LaBi3Al4O12 (Im-3m)

This crystal was built from LaAlO3 (Pm-3m) by replacing 75% of the La by Bi in an ordered pattern.

VASP relaxed the cell in r2SCAN, with PBE PAW potentials (O, Al, La, Bi_d), a 520 eV cutoff, Gaussian smearing of 0.02 eV. That geometry also served for the hybrid HSE06@PBE (GPAW). A copy was also relaxed with PBEsol (VASP) and the machine-learned potential MACE-MPA-0.

Computing times, on virtual CPUs of a shared Intel Xeon server
Method | k-points | One run
r2SCAN (VASP) | 4×4×4 | not given
PBEsol (VASP) | 4×4×4 | not given
TPSS (VASP) | 4×4×4 | not given
HSE06@PBE (GPAW) | 2×2×2 | 2.2 min on 4 CPUs
MACE-MPA-0 | n/a | under 1 s on 1 CPU
One run is the wall time to compute the 20-atom cell from scratch, at fixed geometry with those k-points, plus any analysis of its bands, orbitals and charges, which differs between methods.

A machine-learned potential finds that this structure, once disturbed, distorts and gains at least 40 meV per atom. Spin-orbit coupling is left out of the properties listed below, though the crystal holds Bi.

data_LaBi3Al4O12
_symmetry_space_group_name_H-M 'Im-3m'
_symmetry_Int_Tables_number 229
_cell_length_a 7.527
_cell_length_b 7.527
_cell_length_c 7.527
_cell_angle_alpha 90
_cell_angle_beta 90
_cell_angle_gamma 90
loop_
_atom_site_label
_atom_site_fract_x
_atom_site_fract_y
_atom_site_fract_z
O1 0 0.2501 0.2501
Al1 0.25 0.25 0.25
Bi1 0 0 0.5
La1 0 0 0

Al has 6 O at 1.88 Å.

Property | Method and value
Band gap (eV) | r2SCAN gives 2.94, HSE06@PBE gives 3.94, PBEsol gives 2.41
Formation energy (eV/atom) | r2SCAN gives −2.609, PBEsol gives −2.480, MACE-MPA-0 gives −2.482
Volume per atom (Å³) | r2SCAN gives 10.66, PBEsol gives 10.62, MACE-MPA-0 gives 11.07
Harmonic-mean hole mass (m_e) | r2SCAN gives 1.20, PBEsol gives 1.21

In r2SCAN the gap is indirect; the valence edge is mainly O p; the conduction edge is mainly Bi p.

At 0 K, MACE-MPA-0 finds it unstable, with imaginary vibration at the zone centre (down to 228i cm⁻¹).